Relaxed structures: Mg3CuAl3Ge2

One point defect at a time was put into Mg3CuAl3Ge2: Ge-on-Mg antisite; Al vacancy; Mg interstitial. The perfect cell has 27 atoms. Its lattice was held, and the atoms relaxed.

A neutral Ge-on-Mg antisite in Mg3CuAl3Ge2 (P31m), 27-atom cell, relaxed in r2SCAN:
27
Lattice="-6.6775 0 -4.0185 3.3388 5.7829 -4.0185 3.3388 -5.7829 -4.0185" pbc="T T T"
Al -0.812 -1.389 -10.022
Al 1.609 0.009 -10.022
Al -0.796 1.38 -10.016
Mg -1.987 -3.481 -8.034
Mg 1.34 -2.321 -8.041
Mg -2.68 -0.005 -8.035
Cu -0.002 0.003 -8.04
Mg 4.008 -0.02 -8.034
Mg 1.344 2.318 -8.035
Ge -2.084 3.609 -8.037
Cu -3.326 5.761 -8.028
Al -0.806 1.397 -6.054
Ge 0.018 -3.855 -6.024
Ge -3.324 -1.93 -6.024
Ge 3.329 -1.943 -6.024
Al -0.785 -1.379 -6.033
Al 1.587 -0.009 -6.033
Ge -3.348 1.932 -6.035
Ge 3.334 1.914 -6.024
Ge 0.001 3.866 -6.035
Mg 1.342 -2.325 -4.015
Mg -2.664 0.003 -4.022
Cu 0.006 -0.01 -4.023
Mg 1.329 2.309 -4.022
Al -0.794 -1.4 -2.029
Al 1.609 -0.013 -2.029
Al -0.787 1.363 -2.015

A neutral Ge-on-Mg antisite in Mg3CuAl3Ge2 (P31m), 27-atom cell, relaxed in PBEsol:
27
Lattice="-6.6973 0 -3.9949 3.3487 5.8001 -3.9949 3.3487 -5.8001 -3.9949" pbc="T T T"
Al -0.816 -1.39 -9.966
Al 1.612 0.012 -9.966
Al -0.797 1.381 -9.961
Mg -1.998 -3.494 -7.986
Mg 1.342 -2.324 -7.995
Mg -2.685 -0.009 -7.986
Cu -0.003 0.005 -7.993
Mg 4.025 -0.017 -7.986
Mg 1.351 2.321 -7.986
Ge -2.077 3.598 -7.989
Cu -3.331 5.77 -7.982
Ge 0.019 -3.865 -5.989
Ge -3.339 -1.937 -5.977
Ge 3.337 -1.949 -5.989
Al -0.789 -1.383 -5.996
Al 1.592 -0.008 -5.996
Al -0.808 1.399 -6.021
Ge -3.356 1.945 -6.01
Ge 3.347 1.923 -5.977
Ge -0.007 3.879 -6.01
Mg 1.345 -2.33 -3.988
Mg -2.672 0.009 -4.001
Cu 0.005 -0.008 -3.999
Mg 1.329 2.319 -4.001
Al -0.798 -1.402 -2.017
Al 1.614 -0.01 -2.017
Al -0.789 1.366 -1.998

A neutral Al vacancy in Mg3CuAl3Ge2 (P31m), 27-atom cell, relaxed in r2SCAN:
26
Lattice="-6.6775 0 -4.0185 3.3388 5.7829 -4.0185 3.3388 -5.7829 -4.0185" pbc="T T T"
Al -0.799 -1.289 -10.048
Al 1.516 0.047 -10.048
Mg -1.938 3.356 -8.143
Mg -2.051 -3.471 -8.016
Mg 1.345 -2.329 -8.008
Mg -2.645 0.049 -8.034
Cu 0.029 -0.05 -7.972
Mg 4.031 0.041 -8.016
Mg 1.28 2.315 -8.034
Ge -0.021 -3.855 -6.023
Ge -3.312 -1.943 -6.037
Ge 3.349 -1.909 -6.023
Al -0.799 -1.382 -5.992
Al 1.597 0.001 -5.992
Al -0.818 1.417 -6.048
Ge 3.339 1.896 -6.037
Ge -3.356 2.008 -6.016
Ge -0.061 3.911 -6.016
Mg -2.714 0.011 -4.043
Cu 0 0 -4.007
Mg 1.348 2.356 -4.043
Mg 1.389 -2.406 -3.94
Al -0.832 -1.426 -2.049
Al 1.651 0.007 -2.049
Al -0.785 1.359 -1.987
Cu 0.053 -0.091 -0.08

A neutral Al vacancy in Mg3CuAl3Ge2 (P31m), 27-atom cell, relaxed in PBEsol:
26
Lattice="-6.6973 0 -3.9949 3.3487 5.8001 -3.9949 3.3487 -5.8001 -3.9949" pbc="T T T"
Al -0.808 -1.285 -9.986
Al 1.516 0.057 -9.986
Mg -1.952 3.381 -8.081
Mg -2.062 -3.488 -7.972
Mg 1.341 -2.323 -7.962
Mg -2.646 0.047 -7.982
Mg 4.052 0.041 -7.972
Mg 1.282 2.315 -7.982
Cu 0.023 -0.04 -7.923
Ge -0.017 -3.869 -5.991
Ge -3.325 -1.966 -6.003
Ge 3.359 -1.92 -5.991
Al -0.802 -1.392 -5.959
Al 1.607 -0.001 -5.959
Al -0.82 1.421 -5.998
Ge 3.365 1.897 -6.003
Ge -3.368 2.019 -5.978
Ge -0.065 3.927 -5.978
Mg -2.716 0.007 -4.021
Cu 0.002 -0.003 -3.985
Mg 1.352 2.355 -4.021
Mg 1.388 -2.404 -3.93
Al -0.831 -1.436 -2.037
Al 1.659 0.002 -2.037
Al -0.787 1.364 -1.986
Cu 0.051 -0.088 -0.082
